Relaxed structures: MoSSe

In MoSSe, every Mo atom was replaced by Nb, Ta or W. Each began in the structure of MoSSe, and the atoms and the lattice relaxed within its symmetry.

MoSSe (P63mc), relaxed in LDA (SIESTA):
{"group": "P6_3mc", "cell": {"a": 3.2, "c": 12.344}, "sites": [["Mo", "2b", "1/3", "2/3", 0.2446], ["S", "2b", "1/3", "2/3", 0.6213], ["Se", "2b", "1/3", "2/3", 0.8841]]}

NbSSe (P63mc), relaxed in PBE+D3(BJ) (VASP):
{"group": "P6_3mc", "cell": {"a": 3.36, "c": 12.294}, "sites": [["Nb", "2b", "1/3", "2/3", 0.2439], ["S", "2b", "1/3", "2/3", 0.621], ["Se", "2b", "1/3", "2/3", 0.885]]}

NbSSe (P63mc), relaxed in LDA (SIESTA):
{"group": "P6_3mc", "cell": {"a": 3.35, "c": 12.256}, "sites": [["Nb", "2b", "1/3", "2/3", 0.2435], ["S", "2b", "1/3", "2/3", 0.6213], ["Se", "2b", "1/3", "2/3", 0.8853]]}

TaSSe (P63mc), relaxed in PBE+D3(BJ) (VASP):
{"group": "P6_3mc", "cell": {"a": 3.362, "c": 12.37}, "sites": [["S", "2b", "1/3", "2/3", 0.6217], ["Se", "2b", "1/3", "2/3", 0.8841], ["Ta", "2b", "1/3", "2/3", 0.2443]]}

TaSSe (P63mc), relaxed in LDA (SIESTA):
{"group": "P6_3mc", "cell": {"a": 3.337, "c": 12.222}, "sites": [["S", "2b", "1/3", "2/3", 0.6212], ["Se", "2b", "1/3", "2/3", 0.8852], ["Ta", "2b", "1/3", "2/3", 0.2436]]}

WSSe (P63mc), relaxed in PBE+D3(BJ) (VASP):
{"group": "P6_3mc", "cell": {"a": 3.216, "c": 12.435}, "sites": [["S", "2b", "1/3", "2/3", 0.6213], ["Se", "2b", "1/3", "2/3", 0.8836], ["W", "2b", "1/3", "2/3", 0.2451]]}

WSSe (P63mc), relaxed in LDA (SIESTA):
{"group": "P6_3mc", "cell": {"a": 3.201, "c": 12.332}, "sites": [["S", "2b", "1/3", "2/3", 0.6206], ["Se", "2b", "1/3", "2/3", 0.8849], ["W", "2b", "1/3", "2/3", 0.2445]]}

NbSSe (P63mc), held on the lattice of MoSSe, relaxed in PBE+D3(BJ) (VASP):
{"group": "P6_3mc", "cell": {"a": 3.213, "c": 12.368}, "sites": [["Nb", "2b", "1/3", "2/3", 0.2443], ["S", "2b", "1/3", "2/3", 0.6174], ["Se", "2b", "1/3", "2/3", 0.8884]]}

NbSSe (P63mc), held on the lattice of MoSSe, relaxed in LDA (SIESTA):
{"group": "P6_3mc", "cell": {"a": 3.199, "c": 12.344}, "sites": [["Nb", "2b", "1/3", "2/3", 0.2439], ["S", "2b", "1/3", "2/3", 0.6175], ["Se", "2b", "1/3", "2/3", 0.8886]]}
